Relaxed structures: Pt4SSe7

In a sheet of Pt4SSe7, one Pt atom in 8 (site 1 of 3) was replaced by V, Fe or Sb. All runs used one cell of 24 atoms, in which the atoms and the in-plane lattice relaxed.

V substituting for Pt (site 1 of 3) in a sheet of Pt4SSe7, 1 in 8, spin-polarized, relaxed in PBE:
24
Lattice="6.3491 -7.2944 0 6.4326 7.3667 0 0 0 15.6008" pbc="T T F"
S 7.511 -0.048 6.305
Se 10.634 -1.744 6.445
Se 7.424 -3.595 6.463
Se 4.204 -1.767 6.467
Se 4.327 1.805 6.475
Se 10.648 1.932 6.452
Se 7.47 3.655 6.492
S 1.05 0.031 6.643
V 6.63 1.483 7.718
Pt 6.353 -5.441 7.817
Pt 3.158 -3.622 7.836
Pt 6.382 -1.688 7.762
Pt 9.498 0.105 7.757
Pt 3.252 3.675 7.773
Pt 6.41 5.539 7.799
Pt 3.153 0.04 7.851
Se 5.418 3.584 9.034
Se 5.334 -3.532 9.1
Se 8.509 -1.764 9.116
Se 11.616 0.097 9.106
Se 2.069 -1.808 9.187
Se 5.271 0.061 9.231
Se 2.134 1.907 9.166
Se 8.537 1.927 9.248

Fe substituting for Pt (site 1 of 3) in a sheet of Pt4SSe7, 1 in 8, spin-polarized, relaxed in PBE:
24
Lattice="6.3998 -7.3999 0 6.4035 7.4031 0 0 0 15.6008" pbc="T T F"
Se 7.432 3.668 6.442
Se 7.474 -3.698 6.47
Se 4.252 -1.841 6.463
Se 10.665 -1.831 6.467
Se 4.337 1.835 6.48
Se 10.655 1.834 6.468
S 1.062 0.005 6.622
S 7.444 0.053 6.654
Fe 6.457 1.82 7.717
Pt 6.407 -5.57 7.801
Pt 6.402 -1.815 7.792
Pt 3.184 0.009 7.795
Pt 9.559 0.008 7.815
Pt 3.232 3.691 7.789
Pt 9.577 3.694 7.788
Pt 6.418 5.565 7.793
Se 5.334 -3.692 9.084
Se 2.138 -1.858 9.135
Se 8.537 -1.871 9.14
Se 11.709 -0.003 9.131
Se 5.348 0.084 9.08
Se 2.146 1.863 9.138
Se 8.46 1.863 9.126
Se 5.413 3.627 9.051

Sb substituting for Pt (site 1 of 3) in a sheet of Pt4SSe7, 1 in 8, spin-polarized, relaxed in PBE:
24
Lattice="6.464 -7.4738 0 6.4601 7.4704 0 0 0 15.6008" pbc="T T F"
Se 4.095 1.854 6.321
Se 7.646 3.928 6.337
Se 7.541 -3.748 6.467
Se 4.305 -1.861 6.464
Se 10.77 -1.853 6.47
S 7.645 -0.18 6.516
Se 10.763 1.845 6.478
S 1.069 0.007 6.62
Sb 6.472 1.85 7.747
Pt 6.474 -5.629 7.797
Pt 3.253 -3.726 7.793
Pt 9.687 -3.734 7.781
Pt 6.477 -1.872 7.792
Pt 3.182 -0.009 7.789
Pt 9.68 -0.019 7.815
Pt 6.476 5.649 7.794
Se 5.406 -3.743 9.083
Se 2.163 -1.874 9.132
Se 8.625 -1.9 9.137
Se 11.828 0.001 9.124
Se 2.159 1.877 9.124
Se 5.271 -0.15 9.211
Se 8.786 1.88 9.248
Se 5.317 3.894 9.2
